Relaxed structures: BaMgAuGa2

In BaMgAuGa2, every Mg atom was replaced by Al, Zn or Ag. Each began in the structure of BaMgAuGa2, and the atoms and the lattice relaxed within its symmetry.

BaMgAuGa2 (Imm2), relaxed in LDA (GPAW):
{"group": "Imm2", "cell": {"a": 4.421, "b": 4.54, "c": 11.166}, "sites": [["Au", "2a", 0, 0, 0.3787], ["Ba", "2a", 0, 0, 0.9999], ["Ga", "2a", 0, 0, 0.6121], ["Ga", "2b", 0, 0.5, 0.2484], ["Mg", "2b", 0, 0.5, 0.7473]]}

BaMgAuGa2 (Imm2), relaxed in vdW-DF2 (VASP):
{"group": "Imm2", "cell": {"a": 4.59, "b": 4.797, "c": 12.209}, "sites": [["Au", "2a", 0, 0, 0.3796], ["Ba", "2a", 0, 0, 0.9966], ["Ga", "2a", 0, 0, 0.6189], ["Ga", "2b", 0, 0.5, 0.2453], ["Mg", "2b", 0, 0.5, 0.7459]]}

BaMgAuGa2 (Imm2), relaxed in HSE06 (our DFT code):
{"group": "Imm2", "cell": {"a": 4.479, "b": 4.645, "c": 11.506}, "sites": [["Au", "2a", 0, 0, 0.3801], ["Ba", "2a", 0, 0, 0.9995], ["Ga", "2a", 0, 0, 0.6139], ["Ga", "2b", 0, 0.5, 0.2469], ["Mg", "2b", 0, 0.5, 0.7459]]}

BaAlAuGa2 (Imm2), relaxed in PBEsol (our DFT code):
{"group": "Imm2", "cell": {"a": 4.422, "b": 4.483, "c": 11.077}, "sites": [["Al", "2b", 0, 0.5, 0.7506], ["Au", "2a", 0, 0, 0.3721], ["Ba", "2a", 0, 0, 0.0034], ["Ga", "2a", 0, 0, 0.612], ["Ga", "2b", 0, 0.5, 0.2484]]}

BaAlAuGa2 (Imm2), relaxed in vdW-DF2 (VASP):
{"group": "Imm2", "cell": {"a": 4.64, "b": 4.725, "c": 11.82}, "sites": [["Al", "2b", 0, 0.5, 0.7515], ["Au", "2a", 0, 0, 0.3721], ["Ba", "2a", 0, 0, 0.9997], ["Ga", "2a", 0, 0, 0.6166], ["Ga", "2b", 0, 0.5, 0.2465]]}

BaAlAuGa2 (Imm2), relaxed in r2SCAN+SOC (our DFT code):
{"group": "Imm2", "cell": {"a": 4.444, "b": 4.512, "c": 11.212}, "sites": [["Al", "2b", 0, 0.5, 0.7512], ["Au", "2a", 0, 0, 0.3706], ["Ba", "2a", 0, 0, 0.0025], ["Ga", "2a", 0, 0, 0.6135], ["Ga", "2b", 0, 0.5, 0.2486]]}

BaAlAuGa2 (Imm2), relaxed in HSE06 (our DFT code):
{"group": "Imm2", "cell": {"a": 4.44, "b": 4.51, "c": 11.316}, "sites": [["Al", "2b", 0, 0.5, 0.7502], ["Au", "2a", 0, 0, 0.3722], ["Ba", "2a", 0, 0, 0.0039], ["Ga", "2a", 0, 0, 0.6122], ["Ga", "2b", 0, 0.5, 0.2478]]}

BaZnAuGa2 (Imm2), relaxed in PBEsol (our DFT code):
{"group": "Imm2", "cell": {"a": 4.478, "b": 4.503, "c": 10.777}, "sites": [["Au", "2a", 0, 0, 0.375], ["Ba", "2a", 0, 0, 0.0008], ["Ga", "2a", 0, 0, 0.6183], ["Ga", "2b", 0, 0.5, 0.2499], ["Zn", "2b", 0, 0.5, 0.7424]]}

BaZnAuGa2 (Imm2), relaxed in vdW-DF2 (VASP):
{"group": "Imm2", "cell": {"a": 4.786, "b": 4.822, "c": 11.356}, "sites": [["Au", "2a", 0, 0, 0.3769], ["Ba", "2a", 0, 0, 0.9981], ["Ga", "2a", 0, 0, 0.6219], ["Ga", "2b", 0, 0.5, 0.2514], ["Zn", "2b", 0, 0.5, 0.7381]]}

BaZnAuGa2 (Imm2), relaxed in r2SCAN+SOC (our DFT code):
{"group": "Imm2", "cell": {"a": 4.506, "b": 4.541, "c": 10.892}, "sites": [["Au", "2a", 0, 0, 0.3741], ["Ba", "2a", 0, 0, 0.0001], ["Ga", "2a", 0, 0, 0.6196], ["Ga", "2b", 0, 0.5, 0.2504], ["Zn", "2b", 0, 0.5, 0.7423]]}

BaZnAuGa2 (Imm2), relaxed in HSE06 (our DFT code):
{"group": "Imm2", "cell": {"a": 4.504, "b": 4.555, "c": 11.079}, "sites": [["Au", "2a", 0, 0, 0.3761], ["Ba", "2a", 0, 0, 0.0007], ["Ga", "2a", 0, 0, 0.618], ["Ga", "2b", 0, 0.5, 0.2497], ["Zn", "2b", 0, 0.5, 0.7419]]}

BaAgAuGa2 (Imm2), relaxed in PBEsol (our DFT code):
{"group": "Imm2", "cell": {"a": 4.606, "b": 4.635, "c": 10.528}, "sites": [["Ag", "2b", 0, 0.5, 0.7637], ["Au", "2a", 0, 0, 0.6206], ["Ba", "2a", 0, 0, 0.0039], ["Ga", "2a", 0, 0, 0.3764], ["Ga", "2b", 0, 0.5, 0.2489]]}

BaAgAuGa2 (Imm2), relaxed in LDA (GPAW):
{"group": "Imm2", "cell": {"a": 4.545, "b": 4.596, "c": 10.477}, "sites": [["Ag", "2b", 0, 0.5, 0.7641], ["Au", "2a", 0, 0, 0.6208], ["Ba", "2a", 0, 0, 0.0039], ["Ga", "2a", 0, 0, 0.3764], ["Ga", "2b", 0, 0.5, 0.2484]]}

BaAgAuGa2 (Imm2), relaxed in vdW-DF2 (VASP):
{"group": "Imm2", "cell": {"a": 4.864, "b": 4.882, "c": 11.403}, "sites": [["Ag", "2b", 0, 0.5, 0.7336], ["Au", "2a", 0, 0, 0.386], ["Ba", "2a", 0, 0, 0.9928], ["Ga", "2a", 0, 0, 0.6255], ["Ga", "2b", 0, 0.5, 0.2484]]}

BaAgAuGa2 (Imm2), relaxed in r2SCAN+SOC (our DFT code):
{"group": "Imm2", "cell": {"a": 4.658, "b": 4.663, "c": 10.639}, "sites": [["Ag", "2b", 0, 0.5, 0.7639], ["Au", "2a", 0, 0, 0.6202], ["Ba", "2a", 0, 0, 0.0045], ["Ga", "2a", 0, 0, 0.376], ["Ga", "2b", 0, 0.5, 0.2491]]}

BaAgAuGa2 (Imm2), relaxed in HSE06 (our DFT code):
{"group": "Imm2", "cell": {"a": 4.667, "b": 4.681, "c": 10.79}, "sites": [["Ag", "2b", 0, 0.5, 0.7356], ["Au", "2a", 0, 0, 0.3814], ["Ba", "2a", 0, 0, 0.9953], ["Ga", "2a", 0, 0, 0.624], ["Ga", "2b", 0, 0.5, 0.2501]]}

BaZnAuGa2 (Imm2), held on the lattice of BaMgAuGa2, relaxed in r2SCAN (our DFT code):
{"group": "Imm2", "cell": {"a": 4.461, "b": 4.622, "c": 11.462}, "sites": [["Au", "2a", 0, 0, 0.3737], ["Ba", "2a", 0, 0, 0.9987], ["Ga", "2a", 0, 0, 0.6224], ["Ga", "2b", 0, 0.5, 0.2502], ["Zn", "2b", 0, 0.5, 0.7413]]}

BaZnAuGa2 (Imm2), held on the lattice of BaMgAuGa2, relaxed in PBEsol (our DFT code):
{"group": "Imm2", "cell": {"a": 4.456, "b": 4.575, "c": 11.287}, "sites": [["Au", "2a", 0, 0, 0.3752], ["Ba", "2a", 0, 0, 0.9998], ["Ga", "2a", 0, 0, 0.6184], ["Ga", "2b", 0, 0.5, 0.2508], ["Zn", "2b", 0, 0.5, 0.7422]]}

BaZnAuGa2 (Imm2), held on the lattice of BaMgAuGa2, relaxed in vdW-DF2 (VASP):
{"group": "Imm2", "cell": {"a": 4.59, "b": 4.797, "c": 12.209}, "sites": [["Au", "2a", 0, 0, 0.3809], ["Ba", "2a", 0, 0, 0.9943], ["Ga", "2a", 0, 0, 0.623], ["Ga", "2b", 0, 0.5, 0.252], ["Zn", "2b", 0, 0.5, 0.7362]]}

BaZnAuGa2 (Imm2), held on the lattice of BaMgAuGa2, relaxed in r2SCAN+SOC (our DFT code):
{"group": "Imm2", "cell": {"a": 4.472, "b": 4.616, "c": 11.393}, "sites": [["Au", "2a", 0, 0, 0.3732], ["Ba", "2a", 0, 0, 0.9989], ["Ga", "2a", 0, 0, 0.6214], ["Ga", "2b", 0, 0.5, 0.2507], ["Zn", "2b", 0, 0.5, 0.7422]]}

BaZnAuGa2 (Imm2), held on the lattice of BaMgAuGa2, relaxed in HSE06 (our DFT code):
{"group": "Imm2", "cell": {"a": 4.479, "b": 4.647, "c": 11.505}, "sites": [["Au", "2a", 0, 0, 0.3756], ["Ba", "2a", 0, 0, 0], ["Ga", "2a", 0, 0, 0.6195], ["Ga", "2b", 0, 0.5, 0.2501], ["Zn", "2b", 0, 0.5, 0.7411]]}
